Cubic Hf4Ni4SnGe3 from first principles

Hf4Ni4SnGe3 was derived from HfNiSn (F-43m) by replacing 75% of the Sn by Ge in an ordered pattern.

PBEsol: plane-wave DFT (VASP), gave the structure
PET-OMAD-S: machine-learned potential, relaxed for itself

Computing times, on virtual CPUs of a shared Intel Xeon server
Method | k-points | One run
PBEsol (VASP) | 4×4×4 | 1.9 min on 1 CPU
PET-OMAD-S | n/a | under 1 s on 1 CPU
One run is the wall time to compute the 12-atom cell from scratch, at fixed geometry with those k-points, plus any analysis of its bands, orbitals and charges, which differs between methods.

The properties listed below are for a state with no moment on Ni. The thermal expansion is from quasi-harmonic theory to first order, for the perfect crystal. Against 85 measured crystals, PBEsol's mean coefficient was typically 8% off in insulators and 12% in metals, mostly too low, and one time in ten a quarter off or more. The phonons were computed in supercells, with k-meshes of their own. The learned potential's expansion is only a rough guide: typically 10% off PBEsol's, and at times a third or more.

Cubic, P-43m (No. 215), with a = 5.850 Å
Ni 4e (0.254, 0.254, 0.254)
Ge 3c (0, 1/2, 1/2)
Sn 1a (0, 0, 0)
Hf 3d (0, 0, 1/2), 1b (1/2, 1/2, 1/2)

At 0 K, PBEsol finds no imaginary vibration at the zone centre. Its PBEsol energy of mixing from HfNiSn and HfNiGe in the F-43m structure is +21 meV/atom.

Property | Method and value
Band gap (eV) | PBEsol gives 0.52
Formation energy (eV/atom) | PBEsol gives −0.755
Volume per atom (Å³) | PBEsol gives 16.68, PET-OMAD-S gives 16.76
Mean linear thermal expansion coefficient at 300 K (10⁻⁶/K) | PBEsol gives 7.79, PET-OMAD-S gives 8.03

In PBEsol the gap is direct in this ordered cell; the valence edge is mainly Hf d; the conduction edge is mainly Ni d and Hf d.